Relaxed structures: Cs6OBr4

In Cs6OBr4, every Br atom was replaced by Cl or I. Each began in the structure of Cs6OBr4, and the atoms and the lattice relaxed within its symmetry.

Cs6OBr4 (R-3c), relaxed in PBEsol (Quantum ESPRESSO):
{"group": "R-3c", "cell": {"a": 13.54, "c": 17.191}, "sites": [["Br", "6a", 0, 0, 0.25], ["Br", "18e", 0, 0.3795, 0.75], ["Cs", "36f", 0.0294, 0.1836, 0.9041], ["O", "6b", 0, 0, 0]]}

Cs6OCl4 (R-3c), relaxed in PBEsol (Quantum ESPRESSO):
{"group": "R-3c", "cell": {"a": 13.113, "c": 16.508}, "sites": [["Cl", "6a", 0, 0, 0.25], ["Cl", "18e", 0, 0.3856, 0.75], ["Cs", "36f", 0.0339, 0.189, 0.901], ["O", "6b", 0, 0, 0]]}

Cs6OI4 (R-3c), relaxed in PBEsol (Quantum ESPRESSO):
{"group": "R-3c", "cell": {"a": 14.179, "c": 18.222}, "sites": [["Cs", "36f", 0.0232, 0.1755, 0.9087], ["I", "6a", 0, 0, 0.25], ["I", "18e", 0, 0.3709, 0.75], ["O", "6b", 0, 0, 0]]}

Cs6OCl4 (R-3c), held on the lattice of Cs6OBr4, relaxed in PBEsol (Quantum ESPRESSO):
{"group": "R-3c", "cell": {"a": 13.54, "c": 17.191}, "sites": [["Cl", "6a", 0, 0, 0.25], ["Cl", "18e", 0, 0.3966, 0.75], ["Cs", "36f", 0.0362, 0.1848, 0.9036], ["O", "6b", 0, 0, 0]]}
